Relaxed structures: Ta3Pt4

Films of Ta3Pt4 with (110) faces were cut to different thicknesses. Each has the bulk's composition, and bare surfaces. The in-plane lattice was held at the bulk's, and all atoms relaxed.

The (110) surface of Ta3Pt4 (I4/mmm), 4.7 Å film, relaxed in r2SCAN:
14
Lattice="4.7584 0 0 -2.3792 10.1855 0 0 0 15.3703" pbc="T T F"
Pt 2.379 3.021 6.462
Pt 0 7.164 6.462
Ta 2.379 0 6.578
Pt 0 1.365 6.597
Ta 0 4.178 6.632
Ta 2.379 6.008 6.632
Pt 2.379 8.82 6.597
Ta 2.379 4.178 8.739
Ta 0 6.008 8.739
Ta 0 0 8.792
Pt 2.379 1.365 8.774
Pt 0 8.82 8.774
Pt 0 3.021 8.908
Pt 2.379 7.164 8.908

The (110) surface of Ta3Pt4 (I4/mmm), 4.7 Å film, relaxed in PBEsol:
14
Lattice="4.7407 0 0 -2.3703 10.1054 0 0 0 15.3703" pbc="T T F"
Pt 2.37 2.99 6.472
Pt 0 7.115 6.472
Ta 2.37 0 6.57
Pt 0 1.36 6.61
Ta 0 4.152 6.624
Ta 2.37 5.953 6.624
Pt 2.37 8.745 6.61
Ta 2.37 4.152 8.747
Ta 0 5.953 8.747
Ta 0 0 8.801
Pt 2.37 1.36 8.761
Pt 0 8.745 8.761
Pt 0 2.99 8.898
Pt 2.37 7.115 8.898

The (110) surface of Ta3Pt4 (I4/mmm), 7.1 Å film, relaxed in r2SCAN:
21
Lattice="4.7584 0 0 -2.3792 10.1855 0 0 0 17.7407" pbc="T T F"
Pt 0 1.37 6.541
Pt 2.379 3.026 6.478
Pt 0 7.159 6.478
Pt 2.379 8.816 6.541
Ta 2.379 0 6.551
Ta 0 4.167 6.623
Ta 2.379 6.018 6.623
Ta 0 0 8.87
Pt 2.379 1.36 8.87
Pt 0 2.891 8.87
Ta 2.379 4.19 8.87
Ta 0 5.995 8.87
Pt 2.379 7.295 8.87
Pt 0 8.825 8.87
Ta 0 4.167 11.117
Ta 2.379 6.018 11.117
Ta 2.379 0 11.19
Pt 0 1.37 11.199
Pt 2.379 8.816 11.199
Pt 2.379 3.026 11.263
Pt 0 7.159 11.263

The (110) surface of Ta3Pt4 (I4/mmm), 7.1 Å film, relaxed in PBEsol:
21
Lattice="4.7407 0 0 -2.3703 10.1054 0 0 0 17.7407" pbc="T T F"
Pt 0 1.364 6.549
Pt 2.37 2.986 6.5
Pt 0 7.12 6.5
Pt 2.37 8.742 6.549
Ta 2.37 0 6.56
Ta 0 4.144 6.616
Ta 2.37 5.961 6.616
Ta 0 0 8.87
Pt 2.37 1.359 8.87
Pt 0 2.87 8.87
Ta 2.37 4.167 8.87
Ta 0 5.938 8.87
Pt 2.37 7.235 8.87
Pt 0 8.746 8.87
Ta 0 4.144 11.125
Ta 2.37 5.961 11.125
Ta 2.37 0 11.18
Pt 0 1.364 11.191
Pt 2.37 2.986 11.241
Pt 0 7.12 11.241
Pt 2.37 8.742 11.191

The (110) surface of Ta3Pt4 (I4/mmm), 9.5 Å film, relaxed in r2SCAN:
28
Lattice="4.7584 0 0 -2.3792 10.1855 0 0 0 20.111" pbc="T T F"
Ta 2.379 0 6.486
Pt 2.379 3.056 6.463
Pt 0 7.129 6.463
Pt 0 1.372 6.567
Ta 0 4.172 6.629
Ta 2.379 6.014 6.629
Pt 2.379 8.814 6.567
Pt 2.379 1.358 8.761
Pt 0 8.828 8.761
Ta 0 0 8.852
Pt 0 2.911 8.927
Ta 2.379 4.198 8.853
Ta 0 5.987 8.853
Pt 2.379 7.275 8.927
Pt 2.379 2.911 11.184
Pt 0 7.275 11.184
Ta 2.379 0 11.259
Pt 0 1.358 11.35
Ta 0 4.198 11.259
Ta 2.379 5.987 11.259
Pt 2.379 8.828 11.35
Pt 2.379 1.372 13.544
Ta 2.379 4.172 13.482
Ta 0 6.014 13.482
Pt 0 8.814 13.544
Ta 0 0 13.625
Pt 0 3.056 13.648
Pt 2.379 7.129 13.648

The (110) surface of Ta3Pt4 (I4/mmm), 9.5 Å film, relaxed in PBEsol:
28
Lattice="4.7407 0 0 -2.3703 10.1054 0 0 0 20.111" pbc="T T F"
Ta 2.37 0 6.488
Pt 2.37 3.018 6.477
Pt 0 7.087 6.477
Pt 0 1.366 6.593
Ta 0 4.145 6.626
Ta 2.37 5.96 6.626
Pt 2.37 8.739 6.593
Pt 2.37 1.356 8.757
Pt 0 8.749 8.757
Ta 0 0 8.876
Pt 0 2.886 8.942
Ta 2.37 4.173 8.851
Ta 0 5.932 8.851
Pt 2.37 7.22 8.942
Ta 2.37 0 11.235
Pt 2.37 2.886 11.169
Pt 0 7.22 11.169
Ta 0 4.173 11.26
Ta 2.37 5.932 11.26
Pt 0 1.356 11.354
Pt 2.37 8.749 11.354
Pt 2.37 1.366 13.518
Ta 2.37 4.145 13.485
Ta 0 5.96 13.485
Pt 0 8.739 13.518
Ta 0 0 13.623
Pt 0 3.018 13.634
Pt 2.37 7.087 13.634

The (110) surface of Ta3Pt4 (I4/mmm), 11.9 Å film, relaxed in r2SCAN:
35
Lattice="4.7584 0 0 -2.3792 10.1855 0 0 0 22.4813" pbc="T T F"
Ta 2.379 0 6.507
Pt 0 1.374 6.528
Pt 2.379 3.055 6.466
Pt 0 7.13 6.466
Pt 2.379 8.812 6.528
Ta 0 4.177 6.641
Ta 2.379 6.008 6.641
Ta 0 0 8.815
Pt 2.379 1.364 8.79
Pt 0 8.822 8.79
Pt 0 2.912 8.904
Ta 2.379 4.189 8.871
Ta 0 5.996 8.871
Pt 2.379 7.274 8.904
Ta 2.379 0 11.241
Pt 0 1.356 11.241
Pt 2.379 2.895 11.241
Ta 0 4.206 11.241
Ta 2.379 5.979 11.241
Pt 0 7.29 11.241
Pt 2.379 8.83 11.241
Pt 0 2.912 13.577
Ta 2.379 4.189 13.611
Ta 0 5.996 13.611
Pt 2.379 7.274 13.577
Ta 0 0 13.667
Pt 2.379 1.364 13.691
Pt 0 8.822 13.691
Ta 0 4.177 15.841
Ta 2.379 6.008 15.841
Ta 2.379 0 15.974
Pt 0 1.374 15.954
Pt 2.379 3.055 16.015
Pt 0 7.13 16.015
Pt 2.379 8.812 15.954

The (110) surface of Ta3Pt4 (I4/mmm), 11.9 Å film, relaxed in PBEsol:
35
Lattice="4.7407 0 0 -2.3703 10.1054 0 0 0 22.4813" pbc="T T F"
Ta 2.37 0 6.526
Pt 0 1.368 6.546
Pt 2.37 3.013 6.493
Pt 0 7.092 6.493
Pt 2.37 8.737 6.546
Ta 0 4.152 6.643
Ta 2.37 5.954 6.643
Ta 0 0 8.828
Pt 2.37 1.361 8.809
Pt 0 8.744 8.809
Pt 0 2.887 8.911
Ta 2.37 4.163 8.876
Ta 0 5.943 8.876
Pt 2.37 7.219 8.911
Ta 2.37 0 11.241
Pt 0 1.354 11.241
Pt 2.37 2.872 11.241
Ta 0 4.178 11.241
Ta 2.37 5.927 11.241
Pt 0 7.234 11.241
Pt 2.37 8.751 11.241
Pt 0 2.887 13.57
Ta 2.37 4.163 13.606
Ta 0 5.943 13.606
Pt 2.37 7.219 13.57
Ta 0 0 13.654
Pt 2.37 1.361 13.673
Pt 0 8.744 13.673
Ta 0 4.152 15.839
Ta 2.37 5.954 15.839
Pt 0 1.368 15.935
Pt 2.37 8.737 15.935
Ta 2.37 0 15.955
Pt 2.37 3.013 15.988
Pt 0 7.092 15.988
